Relaxed structures: LiIn3

In LiIn3, one In atom in 24 was replaced by Zn, Ga or Ge. All runs used one cell of 32 atoms, in which the atoms and the lattice relaxed.

Zn substituting for In in LiIn3 (Pm-3m), 1 in 24, relaxed in r2SCAN:
{"group": "P4/mmm", "cell": {"a": 9.018, "c": 8.858}, "sites": [["In", "1b", 0, 0, 0.5], ["In", "1c", 0.5, 0.5, 0], ["In", "1d", 0.5, 0.5, 0.5], ["In", "2e", 0, 0.5, 0.5], ["In", "2f", 0, 0.5, 0], ["In", "8s", 0, 0.2437, 0.2409], ["In", "8t", 0.2484, 0.5, 0.2511], ["Li", "4j", 0.2481, 0.2481, 0], ["Li", "4k", 0.2461, 0.2461, 0.5], ["Zn", "1a", 0, 0, 0]]}

Zn substituting for In in LiIn3 (Pm-3m), 1 in 24, relaxed in PBEsol:
{"group": "P4/mmm", "cell": {"a": 8.947, "c": 8.817}, "sites": [["In", "1b", 0, 0, 0.5], ["In", "1c", 0.5, 0.5, 0], ["In", "1d", 0.5, 0.5, 0.5], ["In", "2e", 0, 0.5, 0.5], ["In", "2f", 0, 0.5, 0], ["In", "8s", 0, 0.244, 0.2406], ["In", "8t", 0.2484, 0.5, 0.2511], ["Li", "4j", 0.2485, 0.2485, 0], ["Li", "4k", 0.2462, 0.2462, 0.5], ["Zn", "1a", 0, 0, 0]]}

Ga substituting for In in LiIn3 (Pm-3m), 1 in 24, relaxed in r2SCAN:
{"group": "P4/mmm", "cell": {"a": 9.0, "c": 8.962}, "sites": [["Ga", "1a", 0, 0, 0], ["In", "1b", 0, 0, 0.5], ["In", "1c", 0.5, 0.5, 0], ["In", "1d", 0.5, 0.5, 0.5], ["In", "2e", 0, 0.5, 0.5], ["In", "2f", 0, 0.5, 0], ["In", "8s", 0, 0.2461, 0.2443], ["In", "8t", 0.2495, 0.5, 0.2505], ["Li", "4j", 0.2472, 0.2472, 0], ["Li", "4k", 0.2479, 0.2479, 0.5]]}

Ga substituting for In in LiIn3 (Pm-3m), 1 in 24, relaxed in PBEsol:
{"group": "P4/mmm", "cell": {"a": 8.95, "c": 8.884}, "sites": [["Ga", "1a", 0, 0, 0], ["In", "1b", 0, 0, 0.5], ["In", "1c", 0.5, 0.5, 0], ["In", "1d", 0.5, 0.5, 0.5], ["In", "2e", 0, 0.5, 0.5], ["In", "2f", 0, 0.5, 0], ["In", "8s", 0, 0.2459, 0.244], ["In", "8t", 0.2495, 0.5, 0.2506], ["Li", "4j", 0.248, 0.248, 0], ["Li", "4k", 0.2478, 0.2478, 0.5]]}

Ge substituting for In in LiIn3 (Pm-3m), 1 in 24, relaxed in r2SCAN:
{"group": "P4/mmm", "cell": {"a": 8.979, "c": 9.012}, "sites": [["Ge", "1a", 0, 0, 0], ["In", "1b", 0, 0, 0.5], ["In", "1c", 0.5, 0.5, 0], ["In", "1d", 0.5, 0.5, 0.5], ["In", "2e", 0, 0.5, 0.5], ["In", "2f", 0, 0.5, 0], ["In", "8s", 0, 0.2468, 0.2462], ["In", "8t", 0.2497, 0.5, 0.2494], ["Li", "4j", 0.2433, 0.2433, 0], ["Li", "4k", 0.2485, 0.2485, 0.5]]}

Ge substituting for In in LiIn3 (Pm-3m), 1 in 24, relaxed in PBEsol:
{"group": "P4/mmm", "cell": {"a": 8.927, "c": 8.936}, "sites": [["Ge", "1a", 0, 0, 0], ["In", "1b", 0, 0, 0.5], ["In", "1c", 0.5, 0.5, 0], ["In", "1d", 0.5, 0.5, 0.5], ["In", "2e", 0, 0.5, 0.5], ["In", "2f", 0, 0.5, 0], ["In", "8s", 0, 0.2464, 0.2455], ["In", "8t", 0.2495, 0.5, 0.2496], ["Li", "4j", 0.245, 0.245, 0], ["Li", "4k", 0.2481, 0.2481, 0.5]]}
